Relaxed structures: Ti2VMo5

In Ti2VMo5, one V atom in 4 was replaced by Nb or Ta. All runs used one cell of 32 atoms, in which the atoms and the lattice relaxed.

Ti2VMo5 (I4/mmm), relaxed in r2SCAN:
{"group": "I4/mmm", "cell": {"a": 6.256, "c": 6.233}, "sites": [["Mo", "2b", 0, 0, 0.5], ["Mo", "8f", 0.25, 0.25, 0.25], ["Ti", "4c", 0, 0.5, 0], ["V", "2a", 0, 0, 0]]}

Ti2VMo5 (I4/mmm), relaxed in PBEsol:
{"group": "I4/mmm", "cell": {"a": 6.209, "c": 6.187}, "sites": [["Mo", "2b", 0, 0, 0.5], ["Mo", "8f", 0.25, 0.25, 0.25], ["Ti", "4c", 0, 0.5, 0], ["V", "2a", 0, 0, 0]]}

Ti2VMo5 (I4/mmm), relaxed in r2SCAN+SOC:
{"group": "I4/mmm", "cell": {"a": 6.256, "c": 6.233}, "sites": [["Mo", "2b", 0, 0, 0.5], ["Mo", "8f", 0.25, 0.25, 0.25], ["Ti", "4c", 0, 0.5, 0], ["V", "2a", 0, 0, 0]]}

Ti2VMo5 (I4/mmm), relaxed in HSE06:
{"group": "I4/mmm", "cell": {"a": 6.229, "c": 6.201}, "sites": [["Mo", "2b", 0, 0, 0.5], ["Mo", "8f", 0.25, 0.25, 0.25], ["Ti", "4c", 0, 0.5, 0], ["V", "2a", 0, 0, 0]]}

Ti2VMo5 (I4/mmm), relaxed in HISS:
{"group": "I4/mmm", "cell": {"a": 6.209, "c": 6.209}, "sites": [["Mo", "2b", 0, 0, 0.5], ["Mo", "8f", 0.25, 0.25, 0.25], ["Ti", "4c", 0, 0.5, 0], ["V", "2a", 0, 0, 0]]}

Nb substituting for V in Ti2VMo5 (I4/mmm), 1 in 4, relaxed in r2SCAN:
{"group": "I4/mmm", "cell": {"a": 8.875, "c": 12.511}, "sites": [["Mo", "4c", 0, 0.5, 0], ["Mo", "4e", 0, 0, 0.252], ["Mo", "16n", 0, 0.2491, 0.3755], ["Mo", "16n", 0, 0.2535, 0.127], ["Nb", "2a", 0, 0, 0], ["Ti", "8f", 0.25, 0.25, 0.25], ["Ti", "8h", 0.2487, 0.2487, 0.5], ["V", "2b", 0, 0, 0.5], ["V", "4d", 0, 0.5, 0.25]]}

Nb substituting for V in Ti2VMo5 (I4/mmm), 1 in 4, relaxed in PBEsol:
{"group": "I4/mmm", "cell": {"a": 8.807, "c": 12.42}, "sites": [["Mo", "4c", 0, 0.5, 0], ["Mo", "4e", 0, 0, 0.252], ["Mo", "16n", 0, 0.2493, 0.3755], ["Mo", "16n", 0, 0.2532, 0.1269], ["Nb", "2a", 0, 0, 0], ["Ti", "8f", 0.25, 0.25, 0.25], ["Ti", "8h", 0.2486, 0.2486, 0.5], ["V", "2b", 0, 0, 0.5], ["V", "4d", 0, 0.5, 0.25]]}

Nb substituting for V in Ti2VMo5 (I4/mmm), 1 in 4, relaxed in r2SCAN+SOC:
{"group": "I4/mmm", "cell": {"a": 8.875, "c": 12.509}, "sites": [["Mo", "4c", 0, 0.5, 0], ["Mo", "4e", 0, 0, 0.252], ["Mo", "16n", 0, 0.2491, 0.3755], ["Mo", "16n", 0, 0.2535, 0.127], ["Nb", "2a", 0, 0, 0], ["Ti", "8f", 0.25, 0.25, 0.25], ["Ti", "8h", 0.2487, 0.2487, 0.5], ["V", "2b", 0, 0, 0.5], ["V", "4d", 0, 0.5, 0.25]]}

Nb substituting for V in Ti2VMo5 (I4/mmm), 1 in 4, relaxed in HSE06:
{"group": "I4/mmm", "cell": {"a": 8.837, "c": 12.444}, "sites": [["Mo", "4c", 0, 0.5, 0], ["Mo", "4e", 0, 0, 0.2518], ["Mo", "16n", 0, 0.2487, 0.3757], ["Mo", "16n", 0, 0.2539, 0.1273], ["Nb", "2a", 0, 0, 0], ["Ti", "8f", 0.25, 0.25, 0.25], ["Ti", "8h", 0.2491, 0.2491, 0.5], ["V", "2b", 0, 0, 0.5], ["V", "4d", 0, 0.5, 0.25]]}

Ta substituting for V in Ti2VMo5 (I4/mmm), 1 in 4, relaxed in r2SCAN:
{"group": "I4/mmm", "cell": {"a": 8.877, "c": 12.506}, "sites": [["Mo", "4c", 0, 0.5, 0], ["Mo", "4e", 0, 0, 0.2513], ["Mo", "16n", 0, 0.2487, 0.3757], ["Mo", "16n", 0, 0.2542, 0.1272], ["Ta", "2a", 0, 0, 0], ["Ti", "8f", 0.25, 0.25, 0.25], ["Ti", "8h", 0.2497, 0.2497, 0.5], ["V", "2b", 0, 0, 0.5], ["V", "4d", 0, 0.5, 0.25]]}

Ta substituting for V in Ti2VMo5 (I4/mmm), 1 in 4, relaxed in PBEsol:
{"group": "I4/mmm", "cell": {"a": 8.81, "c": 12.416}, "sites": [["Mo", "4c", 0, 0.5, 0], ["Mo", "4e", 0, 0, 0.2514], ["Mo", "16n", 0, 0.2489, 0.3756], ["Mo", "16n", 0, 0.2539, 0.1271], ["Ta", "2a", 0, 0, 0], ["Ti", "8f", 0.25, 0.25, 0.25], ["Ti", "8h", 0.2494, 0.2494, 0.5], ["V", "2b", 0, 0, 0.5], ["V", "4d", 0, 0.5, 0.25]]}

Ta substituting for V in Ti2VMo5 (I4/mmm), 1 in 4, relaxed in r2SCAN+SOC:
{"group": "I4/mmm", "cell": {"a": 8.877, "c": 12.505}, "sites": [["Mo", "4c", 0, 0.5, 0], ["Mo", "4e", 0, 0, 0.2512], ["Mo", "16n", 0, 0.2487, 0.3757], ["Mo", "16n", 0, 0.2541, 0.1272], ["Ta", "2a", 0, 0, 0], ["Ti", "8f", 0.25, 0.25, 0.25], ["Ti", "8h", 0.2497, 0.2497, 0.5], ["V", "2b", 0, 0, 0.5], ["V", "4d", 0, 0.5, 0.25]]}

Ta substituting for V in Ti2VMo5 (I4/mmm), 1 in 4, relaxed in HSE06:
{"group": "I4/mmm", "cell": {"a": 8.843, "c": 12.437}, "sites": [["Mo", "4c", 0, 0.5, 0], ["Mo", "4e", 0, 0, 0.251], ["Mo", "16n", 0, 0.2479, 0.3759], ["Mo", "16n", 0, 0.2552, 0.1276], ["Ta", "2a", 0, 0, 0], ["Ti", "8f", 0.25, 0.25, 0.25], ["Ti", "8h", 0.2497, 0.2497, 0], ["V", "2b", 0, 0, 0.5], ["V", "4d", 0, 0.5, 0.25]]}

Ta substituting for V in Ti2VMo5 (I4/mmm), 1 in 4, relaxed in HISS:
{"group": "I4/mmm", "cell": {"a": 8.825, "c": 12.433}, "sites": [["Mo", "4c", 0, 0.5, 0], ["Mo", "4e", 0, 0, 0.2504], ["Mo", "16n", 0, 0.247, 0.3761], ["Mo", "16n", 0, 0.2563, 0.128], ["Ta", "2a", 0, 0, 0], ["Ti", "8f", 0.25, 0.25, 0.25], ["Ti", "8h", 0.2487, 0.2487, 0], ["V", "2b", 0, 0, 0.5], ["V", "4d", 0, 0.5, 0.25]]}
